Relaxed structures: SnSSe

Sheets with different numbers of (0001) layers were taken from layered SnSSe, stacked as in the bulk. Each sheet stands free in vacuum, and its atoms and in-plane lattice relaxed.

A sheet of SnSSe (P3m1), 4 layers, relaxed in PBE+D3(BJ) (VASP):
12
Lattice="3.7512 0 0 -1.8756 3.2486 0 0 0 33.8035" pbc="T T F"
Se 1.876 1.083 6.449
Sn 0 0 8.067
S 0 2.166 9.528
Se 1.876 1.083 12.395
Sn 0 0 14.011
S 0 2.166 15.471
Se 1.876 1.083 18.338
Sn 0 0 19.954
S 0 2.166 21.413
Se 1.876 1.083 24.265
Sn 0 0 25.882
S 0 2.166 27.343
